Crystal record: Al5In3P2Bi2Sb4 (Cm)

This crystal was derived from In4PAsSb2 (Pm; itself made from InSb by substitution) by replacing 62.5% of the In by Al in an ordered pattern, then replacing As by Bi.

Method
PBEsol: plane-wave DFT (VASP), gave the structure
PET-OMat-S: machine-learned potential, relaxed for itself
r2SCAN: meta-GGA DFT (VASP), at the PBEsol geometry

Computing times, on virtual CPUs of a shared server
Method | k-points | One run
PBEsol (VASP) | 5×5×5 | 4.2 min on 12 CPUs
r2SCAN (VASP) | 5×5×5 | 5 min on 16 CPUs
PET-OMat-S | n/a | under 1 s on 1 CPU
One run is the wall time to compute the 16-atom cell from scratch, at fixed geometry with those k-points, plus any analysis of its bands, orbitals and charges, which differs between methods.

Spin-orbit coupling is left out of the properties listed below, though the crystal holds Bi. The formation energy's elemental references include orthorhombic P.

Structure
data_Al5In3P2Bi2Sb4
_symmetry_space_group_name_H-M 'Cm'
_symmetry_Int_Tables_number 8
_cell_length_a 14.37
_cell_length_b 8.656
_cell_length_c 10.371
_cell_angle_alpha 90
_cell_angle_beta 133.52
_cell_angle_gamma 90
loop_
_atom_site_label
_atom_site_fract_x
_atom_site_fract_y
_atom_site_fract_z
P1 0.6422 0 0.1714
P2 0.1537 0 0.1841
Bi1 0.7294 0 0.8266
Bi2 0.2427 0 0.8336
In1 0.9412 0 0.8539
Al1 0.445 0 0.8561
In2 0.3279 0 0.1756
In3 0.8207 0 0.1702
Al2 0.1682 0.2485 0.3155
Al3 0.088 0.2459 0.6584
Sb1 0.4903 0.2529 0.333
Sb2 0.4022 0.2421 0.6574

Properties
Property | PBEsol | PET-OMat-S | r2SCAN
Band gap (eV) | 0.00 | n/a | 0.25
Formation energy (eV/atom) | −0.062 | −0.093 | n/a
Volume per atom (Å³) | 29.23 | 30.51 | n/a
Bulk modulus (GPa) | n/a | 45 | n/a

It has no band gap in PBEsol.

Stability
At 0 K, PET-OMat-S finds no imaginary vibration at the zone centre.